Computed properties of LuSbO4 (C2/c)

This crystal was derived from LuBiO4 (C2/c) by replacing Bi by Sb.

Method
Our DFT code relaxed the cell in HSE06, with our DFT code's soft PAW datasets, plane waves to 420 eV, Gaussian smearing of 0.02 eV, and energies, forces and stresses corrected to twice the k-points along each axis by r2SCAN's change. A copy was also relaxed with r2SCAN (our DFT code) and the hybrid revPBE0+SOC (our DFT code).

Computing times, on virtual CPUs of a shared AMD EPYC server
Method | k-points | One run
HSE06 (our DFT code) | 4×4×4 | 55 s on 2 CPUs
r2SCAN (our DFT code) | 6×6×7 | 92 s on 1 CPU
r2SCAN+D3(BJ)-ATM (our DFT code) | 6×6×7 | 55 s on 1 CPU
revPBE0+SOC (our DFT code) | 3×3×3 | 3.3 min on 2 CPUs
One run is the wall time to compute the 12-atom cell from scratch, at fixed geometry with those k-points, plus any analysis of its bands, orbitals and charges, which differs between methods. Semilocal runs correct the energies, forces and stresses of HSE06 (our DFT code) and revPBE0+SOC (our DFT code) for a coarse k-mesh, and a single run's time leaves them out.

revPBE0 is a global hybrid on revPBE. revPBE0 typically makes a semiconductor's gap 0.6 eV too wide.

Structure
data_LuSbO4
_symmetry_space_group_name_H-M 'C2/c'
_symmetry_Int_Tables_number 15
_cell_length_a 6.878
_cell_length_b 10.834
_cell_length_c 4.997
_cell_angle_alpha 90
_cell_angle_beta 129.34
_cell_angle_gamma 90
loop_
_atom_site_label
_atom_site_fract_x
_atom_site_fract_y
_atom_site_fract_z
O1 0.1614 0.29 0.1628
O2 0.2665 0.0322 0.2659
Lu1 0 0.1425 0.75
Sb1 0 0.4066 0.25

Lu has 8 O at 2.21 to 2.60 Å; Sb has 6 O at 1.91 to 2.15 Å.

Properties
Property | Method and value
Band gap (eV) | HSE06 gives 4.07, r2SCAN gives 2.80, revPBE0+SOC gives 4.80
Formation energy (eV/atom) | HSE06 gives −2.390, r2SCAN gives −2.563
Volume per atom (Å³) | HSE06 gives 12.00, r2SCAN gives 11.97, revPBE0+SOC gives 12.17
Harmonic-mean electron mass (m_e) | r2SCAN gives 0.363
Harmonic-mean hole mass (m_e) | r2SCAN gives 3.30

In HSE06 the gap is indirect. Local-orbital PBEsol in the program CP2K disagrees on the band gap, giving 1.40 eV.

Stability
At 0 K, HSE06 finds no imaginary vibration at the zone centre.